Relaxed structures: AgGaBr4

Sheets with different numbers of (100) layers were taken from layered AgGaBr4, stacked as in the bulk. Indices refer to the conventional cell of the ordered crystal (C2/m). On the hexagonal axes of the simpler crystal in which Ga and Ag aren't told apart, (100) is of the type {0001}. Each sheet stands free in vacuum, and its atoms and in-plane lattice relaxed.

A sheet of AgGaBr4 (C2/m), 1 layer, relaxed in PBE+D3(BJ) (VASP):
6
Lattice="6.9414 0 0 0 3.8211 0 0 0 16.0358" pbc="T T F"
Br 2.416 0 6.504
Br 5.447 1.911 6.528
Ag 0 0 8.018
Ga 3.471 1.911 8.018
Br 4.525 0 9.532
Br 1.495 1.911 9.508

A sheet of AgGaBr4 (C2/m), 2 layers, relaxed in PBE+D3(BJ) (VASP):
12
Lattice="6.9315 0 0 0 3.8193 0 0 0 22.1198" pbc="T T F"
Br 2.372 0 6.494
Br 5.427 1.91 6.511
Ga 3.446 1.91 7.989
Ag 6.909 0 8.06
Br 4.499 0 9.493
Br 1.488 1.91 9.516
Br 0.004 0 12.604
Br 3.925 1.91 12.626
Ga 4.977 0 14.131
Ag 1.514 1.91 14.06
Br 2.997 0 15.609
Br 6.051 1.91 15.626
